Relaxed structures from a DFT study of Al on Ge's site in GeO2 (P42/mnm)

They can include metastable forms and reference structures, such as a clean host or a free molecule. Learned potentials proposed many of the starting structures, and made any amorphous part.

A periodic cell (AlGe31O64, net moment 1 μB), relaxed in DD-RSH-CAM:
96
Lattice="0 8.8233 -5.7402 8.8233 0 -5.7402 -8.8233 0 -5.7402" pbc="T T T"
O 0.87 7.953 -15.789
O -1.33 7.481 -14.362
O 0.848 3.564 -12.921
O -0.846 5.268 -12.922
Ge -2.202 6.615 -12.918
Ge 2.193 6.631 -12.925
O -3.554 7.972 -12.913
O 0.826 7.997 -12.924
O 5.26 7.976 -12.921
O 1.36 1.348 -11.47
O -1.354 3.057 -11.485
O 3.058 3.067 -11.483
Ge -0.003 4.409 -11.485
Ge 4.4 4.424 -11.478
O -3.05 5.759 -11.483
O 1.35 5.775 -11.491
O 5.757 5.766 -11.483
O -5.767 7.462 -11.463
O -1.357 7.467 -11.481
O 3.049 7.473 -11.491
O 7.475 7.464 -11.47
Ge 2.195 2.207 -10.063
Ge -6.503 6.503 -10.051
Ge 6.616 6.629 -10.063
O -0.858 0.859 -10.026
Ge -2.19 2.19 -10.044
O -3.547 3.547 -10.046
O 0.847 3.564 -10.046
O 5.252 3.572 -10.045
O -5.221 5.222 -10.049
O -0.849 5.261 -10.047
O 3.553 5.271 -10.045
Ge -2.203 6.609 -10.04
Ge 2.2 6.624 -10.049
O -3.561 7.966 -10.048
O 0.851 7.973 -10.043
O 5.26 7.977 -10.047
Ge -0.085 0.086 -8.562
O 1.343 1.331 -8.621
O -3.06 1.357 -8.6
O 5.753 1.365 -8.623
O 3.042 3.05 -8.617
O -5.758 3.052 -8.605
O -1.357 3.06 -8.6
O 7.459 3.071 -8.623
Ge -4.387 4.387 -8.6
Ge 0.002 4.414 -8.61
Ge 4.403 4.421 -8.611
O -7.464 5.771 -8.632
O -3.052 5.758 -8.605
O 1.356 5.765 -8.613
O 5.774 5.781 -8.617
O -5.771 7.464 -8.632
O -1.359 7.464 -8.612
O 3.059 7.468 -8.613
Ge 4.41 8.821 -8.61
O -5.261 0.842 -7.172
O 3.556 0.847 -7.182
Ge -6.625 2.192 -7.164
Ge -2.226 2.226 -7.166
Ge 2.209 2.202 -7.177
Ge 6.635 2.189 -7.187
O -3.562 3.562 -7.163
O 0.852 3.554 -7.173
O 5.269 3.555 -7.193
O -5.266 5.267 -7.187
O -0.841 5.262 -7.172
O 3.559 5.265 -7.172
Ge -2.192 6.625 -7.165
Ge 2.166 6.658 -7.179
O 0.843 7.981 -7.189
O -0.877 0.877 -7.134
Al 8.759 0.065 -5.805
Ge 4.44 4.384 -5.762
Ge -4.408 0.004 -5.738
Ge 0.001 -0.001 -5.717
Ge 4.415 0.004 -5.745
O -3.067 1.364 -5.735
O 1.357 1.357 -5.74
O 5.767 1.354 -5.745
O -1.364 3.068 -5.735
O 3.065 3.05 -5.743
Ge -0.004 4.408 -5.738
O 1.362 5.768 -5.723
O -5.267 0.848 -4.306
O 3.563 0.85 -4.307
O -0.853 0.853 -4.304
Ge -2.211 2.211 -4.306
Ge 2.214 2.204 -4.301
O 0.857 3.562 -4.307
O -0.847 5.268 -4.307
Ge -4.404 0.01 -2.877
Ge -0.001 0.002 -2.855
O 1.36 1.36 -2.872
Ge -0.009 4.404 -2.877
O -0.875 0.876 -1.48
